Computed properties of CdZnPbGeO6 (R3)

CdZnPbGeO6 was modelled from CdZnSn2O6 (R3; itself made from CdSnO3 by substitution) by replacing 50% of the Sn by Ge in an ordered pattern, then replacing Sn by Pb.

How was it computed?
The geometry is from PBEsol (VASP, 520 eV cutoff) under symmetry constraints. Single-point runs followed with the hybrid HSE06@PBE (GPAW). Values from the machine-learned potential MACE-MPA-0 follow a separate relaxation.

Computing times, on virtual CPUs of a shared server
Method | k-points | One run
PBEsol (VASP) | 6×6×6 | not given
HSE06@PBE (GPAW) | 3×3×3 | 4.4 min on 2 CPUs
MACE-MPA-0 | n/a | under 1 s on 1 CPU
One run is the wall time to compute the 10-atom cell from scratch, at fixed geometry with those k-points, plus any analysis of its bands, orbitals and charges, which differs between methods.

Spin-orbit coupling is left out of the properties listed below, though the crystal holds Pb.

Where are the atoms?
The crystal is trigonal (R3). Its primitive cell in POSCAR format:
CdZnPbGeO6
1.0
-4.7455 -1.5511 2.6866
-4.7455 3.1022 0
-4.7455 -1.5511 -2.6866
O Zn Cd Pb Ge
6 1 1 1 1
Direct
0.9815 0.5211 0.2322
0.4055 0.7852 0.071
0.7852 0.071 0.4055
0.2322 0.9815 0.5211
0.5211 0.2322 0.9815
0.071 0.4055 0.7852
0.3662 0.3662 0.3662
0.6339 0.6339 0.6339
0.8507 0.8507 0.8507
0.1526 0.1526 0.1526

What does the calculation predict?
Method | Band gap (eV) | Formation energy (eV/atom) | Volume per atom (Å³) | Bulk modulus (GPa)
PBEsol | 0.53 | −1.306 | 11.87 | n/a
HSE06@PBE | 1.99 | n/a | n/a | n/a
MACE-MPA-0 | n/a | −1.360 | 12.32 | 134

In PBEsol the gap is indirect; the valence edge is mainly O p.

What is known of its stability?
At 0 K, MACE-MPA-0 finds no imaginary vibration in a supercell of 80 atoms.